Relaxed structures: Ge3Si5C5Sn3

A uniaxial stress strained Ge3Si5C5Sn3 along [1-100]. Positive strain is tensile. Indices refer to the conventional cell of the ordered crystal (P3m1). The atoms and the rest of the lattice relaxed, so that the only stress is the imposed one.

Ge3Si5C5Sn3 (P3m1), -1% uniaxial strain along [1-100], relaxed in rev-vdW-DF2 (VASP):
{"group": "Cm", "cell": {"a": 5.783, "b": 3.386, "c": 26.697, "beta": 90.12}, "sites": [["C", "2a", 0.001, 0, 0.519], ["C", "2a", 0.0026, 0, 0.1601], ["C", "2a", 0.1666, 0.5, 0.6089], ["C", "2a", 0.167, 0.5, 0.0681], ["C", "2a", 0.1682, 0.5, 0.2753], ["Ge", "2a", 0.3302, 0, 0.9562], ["Ge", "2a", 0.3326, 0, 0.3897], ["Ge", "2a", 0.4947, 0.5, 0.8152], ["Si", "2a", 0.0001, 0, 0.5906], ["Si", "2a", 0.1686, 0.5, 0.1389], ["Si", "2a", 0.1695, 0.5, 0.3447], ["Si", "2a", 0.3328, 0, 0.0462], ["Si", "2a", 0.4932, 0.5, 0.9068], ["Sn", "2a", 0.0033, 0, 0.243], ["Sn", "2a", 0.167, 0.5, 0.6961], ["Sn", "2a", 0.3361, 0, 0.4891]]}

Ge3Si5C5Sn3 (P3m1), +1% uniaxial strain along [1-100], relaxed in rev-vdW-DF2 (VASP):
{"group": "Cm", "cell": {"a": 5.9, "b": 3.361, "c": 26.623, "beta": 90.02}, "sites": [["C", "2a", 0.0037, 0, 0.1603], ["C", "2a", 0.3297, 0, 0.6087], ["C", "2a", 0.3347, 0, 0.2754], ["C", "2a", 0.3356, 0, 0.0681], ["C", "2a", 0.4979, 0.5, 0.5185], ["Ge", "2a", 0.165, 0.5, 0.3893], ["Ge", "2a", 0.1669, 0.5, 0.956], ["Ge", "2a", 0.4999, 0.5, 0.8152], ["Si", "2a", 0.1686, 0.5, 0.0462], ["Si", "2a", 0.3352, 0, 0.3451], ["Si", "2a", 0.3368, 0, 0.1392], ["Si", "2a", 0.4965, 0.5, 0.5903], ["Si", "2a", 0.4973, 0.5, 0.9073], ["Sn", "2a", 0.0033, 0, 0.2435], ["Sn", "2a", 0.1664, 0.5, 0.4889], ["Sn", "2a", 0.3293, 0, 0.696]]}

Ge3Si5C5Sn3 (P3m1), +2% uniaxial strain along [1-100], relaxed in rev-vdW-DF2 (VASP):
{"group": "Cm", "cell": {"a": 5.958, "b": 3.352, "c": 26.576, "beta": 90.02}, "sites": [["C", "2a", 0.0073, 0, 0.8396], ["C", "2a", 0.3245, 0, 0.3912], ["C", "2a", 0.3357, 0, 0.7246], ["C", "2a", 0.3384, 0, 0.9319], ["C", "2a", 0.4946, 0.5, 0.4816], ["Ge", "2a", 0.0017, 0, 0.1851], ["Ge", "2a", 0.1633, 0.5, 0.6108], ["Ge", "2a", 0.1696, 0.5, 0.0441], ["Si", "2a", 0.1715, 0.5, 0.9538], ["Si", "2a", 0.3362, 0, 0.6546], ["Si", "2a", 0.3406, 0, 0.8607], ["Si", "2a", 0.4912, 0.5, 0.4098], ["Si", "2a", 0.4981, 0.5, 0.0927], ["Sn", "2a", 0.0061, 0, 0.7563], ["Sn", "2a", 0.1649, 0.5, 0.5111], ["Sn", "2a", 0.323, 0, 0.3038]]}

Ge3Si5C5Sn3 (P3m1), +2% uniaxial strain along [1-100], other dimensions held, relaxed in rev-vdW-DF2 (VASP):
{"group": "Cm", "cell": {"a": 5.958, "b": 3.373, "c": 26.669, "beta": 90.0}, "sites": [["C", "2a", 0.0061, 0, 0.1608], ["C", "2a", 0.3258, 0, 0.6076], ["C", "2a", 0.3355, 0, 0.2754], ["C", "2a", 0.3378, 0, 0.0687], ["C", "2a", 0.4947, 0.5, 0.5175], ["Ge", "2a", 0.001, 0, 0.8163], ["Ge", "2a", 0.1643, 0.5, 0.3886], ["Ge", "2a", 0.1696, 0.5, 0.9567], ["Si", "2a", 0.1709, 0.5, 0.0468], ["Si", "2a", 0.3359, 0, 0.3452], ["Si", "2a", 0.3395, 0, 0.1397], ["Si", "2a", 0.4924, 0.5, 0.5892], ["Si", "2a", 0.4992, 0.5, 0.9084], ["Sn", "2a", 0.005, 0, 0.244], ["Sn", "2a", 0.164, 0.5, 0.4882], ["Sn", "2a", 0.3248, 0, 0.6947]]}
